Relaxed structures: SrCaO4

In SrCaO4, every O atom was replaced by S or Se. Each began in the structure of SrCaO4, and the atoms and the lattice relaxed within its symmetry.

SrCaO4 (P2/c), relaxed in LDA (VASP):
{"group": "P2/c", "cell": {"a": 6.893, "b": 3.662, "c": 7.041, "beta": 118.13}, "sites": [["Ca", "2e", 0, 0.1469, 0.25], ["O", "4g", 0.2251, 0.1535, 0.0807], ["O", "4g", 0.245, 0.3513, 0.9078], ["Sr", "2f", 0.5, 0.3411, 0.75]]}

SrCaO4 (P2/c), relaxed in SCAN+rVV10 (VASP):
{"group": "P2/c", "cell": {"a": 7.027, "b": 3.708, "c": 7.203, "beta": 118.58}, "sites": [["Ca", "2e", 0, 0.1518, 0.25], ["O", "4g", 0.2253, 0.1534, 0.0807], ["O", "4g", 0.2478, 0.3473, 0.9082], ["Sr", "2f", 0.5, 0.3419, 0.75]]}

SrCaO4 (P2/c), relaxed in r2SCAN+D4 (our DFT code):
{"group": "P2/c", "cell": {"a": 7.006, "b": 3.716, "c": 7.191, "beta": 118.38}, "sites": [["Ca", "2e", 0, 0.1456, 0.25], ["O", "4g", 0.2263, 0.153, 0.08], ["O", "4g", 0.2463, 0.3498, 0.9087], ["Sr", "2f", 0.5, 0.3443, 0.75]]}

SrCaO4 (P2/c), relaxed in HSEsol (our DFT code):
{"group": "P2/c", "cell": {"a": 6.89, "b": 3.71, "c": 7.124, "beta": 117.72}, "sites": [["Ca", "2e", 0, 0.1434, 0.25], ["O", "4g", 0.2291, 0.1506, 0.0787], ["O", "4g", 0.2446, 0.3512, 0.9108], ["Sr", "2f", 0.5, 0.349, 0.75]]}

SrCaS4 (P2/c), relaxed in PBEsol (our DFT code):
{"group": "P2/c", "cell": {"a": 8.583, "b": 4.438, "c": 8.401, "beta": 117.08}, "sites": [["Ca", "2e", 0, 0.1313, 0.75], ["S", "4g", 0.2376, 0.128, 0.1367], ["S", "4g", 0.2401, 0.3786, 0.3546], ["Sr", "2f", 0.5, 0.3632, 0.75]]}

SrCaS4 (P2/c), relaxed in r2SCAN (our DFT code):
{"group": "P2/c", "cell": {"a": 8.713, "b": 4.514, "c": 8.597, "beta": 118.28}, "sites": [["Ca", "2e", 0, 0.1322, 0.75], ["S", "4g", 0.2369, 0.1284, 0.1397], ["S", "4g", 0.241, 0.376, 0.3517], ["Sr", "2f", 0.5, 0.3644, 0.75]]}

SrCaS4 (P2/c), relaxed in LDA (VASP):
{"group": "P2/c", "cell": {"a": 8.483, "b": 4.39, "c": 8.303, "beta": 116.99}, "sites": [["Ca", "2e", 0, 0.1303, 0.75], ["S", "4g", 0.2364, 0.1277, 0.1351], ["S", "4g", 0.2393, 0.3797, 0.3548], ["Sr", "2f", 0.5, 0.3627, 0.75]]}

SrCaS4 (P2/c), relaxed in SCAN+rVV10 (VASP):
{"group": "P2/c", "cell": {"a": 8.676, "b": 4.501, "c": 8.531, "beta": 118.17}, "sites": [["Ca", "2e", 0, 0.1274, 0.75], ["S", "4g", 0.2374, 0.1326, 0.1381], ["S", "4g", 0.2407, 0.38, 0.351], ["Sr", "2f", 0.5, 0.3589, 0.75]]}

SrCaS4 (P2/c), relaxed in HSEsol (our DFT code):
{"group": "P2/c", "cell": {"a": 8.602, "b": 4.474, "c": 8.45, "beta": 117.86}, "sites": [["Ca", "2e", 0, 0.1335, 0.75], ["S", "4g", 0.238, 0.1274, 0.1395], ["S", "4g", 0.2406, 0.3759, 0.3521], ["Sr", "2f", 0.5, 0.3651, 0.75]]}

SrCaSe4 (P2/c), relaxed in PBEsol (our DFT code):
{"group": "P2/c", "cell": {"a": 8.99, "b": 4.573, "c": 8.892, "beta": 115.6}, "sites": [["Ca", "2e", 0, 0.113, 0.75], ["Se", "4g", 0.2384, 0.1193, 0.1287], ["Se", "4g", 0.2401, 0.3996, 0.3653], ["Sr", "2f", 0.5, 0.3711, 0.75]]}

SrCaSe4 (P2/c), relaxed in r2SCAN (our DFT code):
{"group": "P2/c", "cell": {"a": 9.079, "b": 4.67, "c": 9.086, "beta": 116.56}, "sites": [["Ca", "2e", 0, 0.1217, 0.75], ["Se", "4g", 0.238, 0.1176, 0.1327], ["Se", "4g", 0.2407, 0.3893, 0.3625], ["Sr", "2f", 0.5, 0.3739, 0.75]]}

SrCaSe4 (P2/c), relaxed in LDA (VASP) (doubtful: this method may have relaxed the cell to another structure than the given one):
{"group": "P2/c", "cell": {"a": 8.986, "b": 4.552, "c": 8.752, "beta": 117.51}, "sites": [["Ca", "2e", 0, 0.0326, 0.75], ["Se", "4g", 0.2369, 0.1678, 0.1215], ["Se", "4g", 0.2385, 0.4721, 0.3674], ["Sr", "2f", 0.5, 0.3255, 0.75]]}

SrCaSe4 (P2/c), relaxed in SCAN+rVV10 (VASP):
{"group": "P2/c", "cell": {"a": 9.044, "b": 4.647, "c": 9.018, "beta": 116.54}, "sites": [["Ca", "2e", 0, 0.099, 0.75], ["Se", "4g", 0.2377, 0.137, 0.1294], ["Se", "4g", 0.2404, 0.411, 0.3625], ["Sr", "2f", 0.5, 0.3541, 0.75]]}

SrCaSe4 (P2/c), relaxed in r2SCAN+D4 (our DFT code):
{"group": "P2/c", "cell": {"a": 9.034, "b": 4.649, "c": 9.04, "beta": 116.52}, "sites": [["Ca", "2e", 0, 0.1212, 0.75], ["Se", "4g", 0.2377, 0.118, 0.1318], ["Se", "4g", 0.2408, 0.3905, 0.3628], ["Sr", "2f", 0.5, 0.3726, 0.75]]}

SrCaSe4 (P2/c), relaxed in HSEsol (our DFT code):
{"group": "P2/c", "cell": {"a": 8.965, "b": 4.625, "c": 8.928, "beta": 116.15}, "sites": [["Ca", "2e", 0, 0.1246, 0.75], ["Se", "4g", 0.239, 0.116, 0.1325], ["Se", "4g", 0.2403, 0.3876, 0.3626], ["Sr", "2f", 0.5, 0.3747, 0.75]]}
